Relaxed structures: Sr2FeNbO6

One point defect at a time was put into Sr2FeNbO6: O vacancy (site 3 of 3); Nb-on-Fe antisite; Nb vacancy. The perfect cell has 40 atoms. Its lattice was held, and the atoms relaxed.

Sr2FeNbO6 (P21/c), spin-polarized, not the ground state, relaxed in r2SCAN:
{"group": "P2_1/c", "cell": {"a": 5.631, "b": 5.61, "c": 9.719, "beta": 125.4}, "sites": [["Fe", "2a", 0, 0, 0], ["Nb", "2d", 0.5, 0, 0.5], ["O", "4e", 0.2116, 0.7324, 0.9748], ["O", "4e", 0.2426, 0.2361, 0.9746], ["O", "4e", 0.301, 0.5038, 0.7521], ["Sr", "4e", 0.2472, 0.5103, 0.2496]]}

A neutral O vacancy (site 3 of 3) in Sr2FeNbO6 (P21/c), 40-atom cell, spin-polarized, not the ground state, relaxed in r2SCAN:
39
Lattice="-5.6312 5.6099 -0.0001 -5.6312 -5.6099 -0.0001 -0.0013 0 7.9221" pbc="T T T"
Fe -5.632 -5.606 0.013
Nb -2.84 -2.792 0.028
Nb -2.836 2.803 0.022
O -4.271 -4.14 0.144
Fe -5.661 0.007 0.088
O -9.785 -1.35 0.199
O -4.297 1.469 0.247
O -4.178 -1.355 0.296
O -8.177 -2.83 1.949
Sr -5.633 -2.857 1.997
Sr -8.523 0.031 2.021
O -0.227 0.032 2.005
Sr -2.78 0.051 1.985
O -8.174 2.718 1.954
Sr -5.635 2.926 1.993
O -4.241 -1.329 3.539
O -4.323 1.402 3.577
O -4.279 -4.178 3.827
O -9.839 -1.352 3.772
Fe -2.821 -2.802 3.945
Fe -2.823 2.805 3.941
O -6.947 -1.389 3.96
Nb -0.005 0.004 3.979
Nb -5.566 -0.007 4.085
O -7.022 1.314 4.059
O -6.999 4.185 4.13
O -1.441 1.355 4.179
O -11.027 -0.029 5.939
O -5.234 -0.047 5.885
Sr -5.659 -2.887 5.979
O -3.075 -2.745 5.958
Sr -8.485 -0.019 5.956
Sr -2.695 -0.044 5.98
Sr -5.661 2.836 5.976
O -3.078 2.839 5.952
O -7.098 1.338 7.747
O -1.487 1.365 7.718
O -6.986 -1.445 7.801
O -7.009 4.144 7.767

A neutral O vacancy (site 3 of 3) in Sr2FeNbO6 (P21/c), 40-atom cell, spin-polarized, not the ground state, relaxed in PBEsol:
39
Lattice="-5.5935 5.5767 0.0017 -5.5935 -5.5767 0.0017 -0.0038 0 7.9027" pbc="T T T"
Fe -5.599 -5.57 0.014
Nb -2.829 -2.766 0.031
Fe -5.637 0.013 0.044
Nb -2.819 2.787 0.014
O -4.292 -4.071 0.172
O -9.67 -1.289 0.229
O -4.314 1.51 0.239
O -4.099 -1.298 0.301
O -8.099 -2.843 1.947
Sr -5.587 -2.799 1.986
O -0.271 0.027 2.001
Sr -8.464 0.071 2.009
Sr -2.787 0.1 1.978
O -8.094 2.69 1.96
Sr -5.594 2.944 1.966
O -4.162 -1.282 3.546
O -4.35 1.446 3.569
O -9.727 -1.299 3.733
O -4.304 -4.102 3.796
Fe -8.396 -2.78 3.929
Fe -8.39 2.781 3.937
O -6.85 -1.445 3.974
Nb -0.011 0.004 3.962
Nb -5.527 -0.008 4.088
O -7.039 1.243 4.087
O -6.906 4.1 4.148
O -1.493 1.296 4.192
O -3.073 -2.746 5.948
O -10.928 -0.019 5.921
O -5.175 -0.031 5.896
O -3.07 2.872 5.935
Sr -5.635 -2.903 5.961
Sr -2.671 -0.101 5.962
Sr -8.433 -0.035 5.95
Sr -5.62 2.789 5.962
O -7.095 1.272 7.745
O -1.524 1.313 7.665
O -6.911 4.067 7.726
O -6.881 -1.481 7.792

A neutral O vacancy (site 3 of 3) in Sr2FeNbO6 (P21/c), 40-atom cell, spin-polarized, not the ground state, relaxed in r2SCAN+rVV10:
39
Lattice="-5.6178 5.5925 0.0001 -5.6178 -5.5925 0.0001 -0.0016 0 7.8988" pbc="T T T"
Fe -5.618 -5.588 0.012
Nb -2.833 -2.783 0.027
Nb -2.828 2.794 0.022
O -4.26 -4.129 0.144
Fe -5.644 0.008 0.096
O -9.764 -1.347 0.206
O -4.287 1.46 0.246
O -4.173 -1.35 0.301
O -8.154 -2.831 1.945
Sr -5.619 -2.851 1.99
Sr -8.497 0.03 2.014
Sr -2.77 0.048 1.98
O -0.231 0.037 1.998
O -8.151 2.71 1.951
Sr -5.621 2.916 1.987
O -4.23 -1.329 3.53
O -4.309 1.398 3.57
O -4.265 -4.164 3.815
O -9.816 -1.351 3.754
Fe -2.815 -2.791 3.934
O -6.937 -1.385 3.943
Fe -2.818 2.795 3.931
Nb -5.621 -5.588 3.968
Nb -5.555 -0.007 4.07
O -7.006 1.316 4.051
O -6.987 4.173 4.118
O -1.436 1.355 4.174
O -3.072 -2.733 5.938
O -5.23 -0.054 5.872
O -10.993 -0.035 5.923
Sr -8.461 -0.017 5.936
O -3.075 2.834 5.932
Sr -5.645 -2.873 5.96
Sr -2.695 -0.04 5.96
Sr -5.649 2.826 5.956
O -7.079 1.335 7.72
O -1.48 1.361 7.688
O -6.993 4.136 7.743
O -6.971 -1.437 7.78

A neutral Nb-on-Fe antisite in Sr2FeNbO6 (P21/c), 40-atom cell, spin-polarized, not the ground state, relaxed in r2SCAN:
40
Lattice="-5.6312 5.6099 -0.0001 -5.6312 -5.6099 -0.0001 -0.0013 0 7.9221" pbc="T T T"
Nb -2.816 -2.805 0
Fe -5.631 0 0
Nb 0 0 0
Nb -2.816 2.805 0
O -4.331 1.568 0.144
O -4.047 -1.287 0.165
O -4.393 -4.081 0.252
O -9.738 -1.242 0.266
O -8.178 -2.911 1.939
O -0.361 -0.03 1.95
O -8.161 2.832 1.94
Sr -5.632 -2.672 2.02
O -5.827 0.011 1.998
Sr -8.381 0.081 2.045
Sr -2.916 0.064 2.024
Sr -5.617 2.794 2.041
O -4.337 -4.156 3.713
O -9.817 -1.302 3.707
O -4.166 -1.316 3.805
O -4.308 1.461 3.836
Fe -2.816 -2.805 3.961
Nb -5.632 0 3.961
Nb -0.001 0 3.961
Fe -2.816 2.805 3.961
O -6.955 -1.461 4.086
O -7.098 1.316 4.116
O -1.447 1.302 4.215
O -6.927 4.156 4.209
Sr -5.646 -2.794 5.88
Sr -8.348 -0.064 5.898
Sr -2.883 -0.081 5.877
O -5.437 -0.011 5.924
Sr -5.632 2.672 5.902
O -3.103 -2.832 5.982
O -10.903 0.03 5.972
O -3.086 2.911 5.983
O -1.526 1.242 7.656
O -6.871 4.081 7.67
O -6.933 -1.568 7.778
O -7.216 1.287 7.757

A neutral Nb-on-Fe antisite in Sr2FeNbO6 (P21/c), 40-atom cell, spin-polarized, not the ground state, relaxed in PBEsol:
40
Lattice="-5.5935 5.5767 0.0017 -5.5935 -5.5767 0.0017 -0.0038 0 7.9027" pbc="T T T"
Nb -2.797 -2.788 0.001
Fe -5.594 0 0.002
Nb 0 0 0
Nb -2.797 2.788 0.001
O -3.986 -1.243 0.18
O -4.339 1.593 0.161
O -4.397 -4.024 0.263
O -9.639 -1.201 0.276
O -8.106 -2.903 1.937
O -0.373 -0.049 1.945
O -8.086 2.804 1.938
Sr -5.596 -2.618 2.011
O -5.807 0.012 1.994
Sr -2.906 0.093 2.023
Sr -5.575 2.797 2.049
Sr -8.327 0.121 2.05
O -4.346 -4.093 3.687
O -9.714 -1.261 3.687
O -4.103 -1.279 3.78
O -4.311 1.488 3.818
Fe -2.799 -2.788 3.952
Nb -5.595 0 3.953
Nb -0.002 0 3.951
Fe -2.799 2.788 3.952
O -6.88 -1.488 4.088
O -7.088 1.279 4.126
O -1.477 1.261 4.219
O -6.845 4.093 4.219
Sr -5.616 -2.797 5.857
Sr -8.285 -0.093 5.883
Sr -2.864 -0.121 5.856
O -5.384 -0.012 5.912
Sr -5.595 2.618 5.895
O -3.105 -2.804 5.968
O -10.818 0.049 5.961
O -3.085 2.903 5.969
O -1.552 1.201 7.629
O -6.794 4.024 7.643
O -6.852 -1.593 7.745
O -7.204 1.243 7.726

A neutral Nb-on-Fe antisite in Sr2FeNbO6 (P21/c), 40-atom cell, spin-polarized, not the ground state, relaxed in r2SCAN+rVV10:
40
Lattice="-5.6178 5.5925 0.0001 -5.6178 -5.5925 0.0001 -0.0016 0 7.8988" pbc="T T T"
Nb -2.809 -2.796 0
Fe -5.618 0 0
Nb 0 0 0
Nb -2.809 2.796 0
O -4.327 1.566 0.144
O -4.036 -1.276 0.161
O -4.386 -4.063 0.257
O -9.709 -1.234 0.27
O -8.155 -2.904 1.937
O -0.366 -0.032 1.945
O -8.139 2.83 1.937
Sr -5.619 -2.664 2.016
O -5.811 0.011 1.99
Sr -8.36 0.08 2.039
Sr -2.91 0.064 2.019
Sr -5.605 2.786 2.034
O -4.324 -4.142 3.696
O -9.792 -1.301 3.693
O -4.155 -1.315 3.796
O -4.296 1.457 3.826
Fe -2.81 -2.796 3.949
Nb -5.619 0 3.949
Nb -0.001 0 3.949
Fe -2.81 2.796 3.949
O -6.941 -1.457 4.073
O -7.082 1.315 4.102
O -1.445 1.301 4.205
O -6.913 4.142 4.203
Sr -5.632 -2.786 5.865
Sr -8.327 -0.064 5.88
Sr -2.878 -0.08 5.86
O -5.426 -0.011 5.909
Sr -5.618 2.664 5.883
O -3.098 -2.83 5.961
O -10.871 0.032 5.954
O -3.082 2.904 5.962
O -1.528 1.234 7.629
O -6.851 4.063 7.642
O -7.202 1.276 7.738
O -6.91 -1.566 7.755

A neutral Nb vacancy in Sr2FeNbO6 (P21/c), 40-atom cell, spin-polarized, not the ground state, relaxed in r2SCAN:
39
Lattice="-5.6312 5.6099 -0.0001 -5.6312 -5.6099 -0.0001 -0.0013 0 7.9221" pbc="T T T"
O -4.352 -4.083 0.025
Nb -2.816 -2.805 0
O -9.726 -1.272 0.016
Fe -5.631 0 0
Fe 0 0 0
Nb -2.816 2.805 0
O -4.075 -1.286 0.168
O -4.348 1.555 0.151
O -0.02 -0.002 1.764
O -8.324 -2.716 1.99
O -5.853 -0.007 1.96
O -8.321 2.708 1.99
Sr -5.636 -2.983 2.098
Sr -8.64 0.011 2.115
Sr -2.612 -0.005 2.108
Sr -5.62 3.004 2.117
O -4.249 -1.415 3.813
O -4.218 1.384 3.812
O -9.684 1.547 3.945
O -4.073 4.043 3.946
O -7.191 -4.043 3.976
Fe -2.816 -2.805 3.961
O -1.58 -1.547 3.977
Nb -5.632 0 3.961
Fe -2.816 2.805 3.961
O -7.046 -1.384 4.11
O -7.015 1.415 4.109
Sr -5.643 -3.004 5.805
Sr -8.652 0.005 5.814
Sr -2.624 -0.011 5.807
Sr -5.627 2.983 5.824
O -2.943 -2.708 5.932
O -2.939 2.716 5.932
O -5.411 0.007 5.962
O -11.244 0.002 6.158
O -6.915 -1.555 7.771
O -7.189 1.286 7.754
O -1.538 1.272 7.906
O -6.912 4.083 7.897

A neutral Nb vacancy in Sr2FeNbO6 (P21/c), 40-atom cell, spin-polarized, not the ground state, relaxed in PBEsol:
39
Lattice="-5.5935 5.5767 0.0017 -5.5935 -5.5767 0.0017 -0.0038 0 7.9027" pbc="T T T"
O -4.306 -4.076 0.031
Nb -2.797 -2.788 0.001
O -9.678 -1.28 0.025
Fe -5.594 0 0.002
Fe 0 0 0
Nb -2.797 2.788 0.001
O -4.095 -1.273 0.165
O -4.324 1.502 0.155
O -0.026 -0.002 1.765
O -8.263 -2.702 1.981
O -5.82 -0.008 1.963
O -8.263 2.696 1.981
Sr -5.596 -2.968 2.104
Sr -8.585 0.006 2.121
Sr -2.596 -0.001 2.112
Sr -5.588 2.984 2.119
O -4.214 -1.416 3.801
O -4.181 1.383 3.797
O -9.627 1.528 3.935
O -4.057 4.025 3.933
O -7.134 -4.025 3.973
Fe -2.799 -2.788 3.952
O -1.564 -1.528 3.971
Nb -5.595 0 3.953
Fe -2.799 2.788 3.952
O -7.01 -1.383 4.109
O -6.977 1.416 4.105
Sr -5.603 -2.984 5.787
Sr -8.595 0.001 5.794
Sr -2.606 -0.006 5.785
Sr -5.595 2.968 5.802
O -2.927 -2.696 5.925
O -5.371 0.008 5.943
O -2.928 2.702 5.925
O -11.165 0.002 6.141
O -7.096 1.273 7.74
O -6.867 -1.502 7.751
O -1.513 1.28 7.881
O -6.885 4.076 7.875

A neutral Nb vacancy in Sr2FeNbO6 (P21/c), 40-atom cell, spin-polarized, not the ground state, relaxed in r2SCAN+rVV10:
39
Lattice="-5.6178 5.5925 0.0001 -5.6178 -5.5925 0.0001 -0.0016 0 7.8988" pbc="T T T"
O -4.348 -4.067 0.024
Nb -2.809 -2.796 0
O -9.699 -1.261 0.015
Fe -5.618 0 0
Fe 0 0 0
Nb -2.809 2.796 0
O -4.061 -1.274 0.173
O -4.346 1.555 0.155
O -0.018 -0.001 1.764
O -8.302 -2.704 1.986
O -5.846 -0.007 1.953
O -8.298 2.695 1.987
Sr -5.623 -2.972 2.091
Sr -8.619 0.012 2.109
Sr -2.605 -0.005 2.102
Sr -5.607 2.995 2.112
O -4.236 -1.411 3.798
O -4.207 1.383 3.796
Fe -2.81 -2.796 3.949
Nb -5.619 0 3.949
O -9.666 1.539 3.934
Fe -2.81 2.796 3.949
O -4.066 4.036 3.936
O -7.171 -4.036 3.963
O -1.571 -1.539 3.965
O -7.03 -1.383 4.102
O -7.001 1.411 4.101
Sr -5.631 -2.995 5.787
Sr -8.632 0.005 5.797
Sr -2.618 -0.012 5.789
Sr -5.614 2.972 5.808
O -2.939 -2.695 5.912
O -5.392 0.007 5.946
O -2.935 2.704 5.913
O -11.219 0.001 6.135
O -6.891 -1.555 7.743
O -7.176 1.274 7.726
O -1.538 1.261 7.884
O -6.889 4.067 7.875
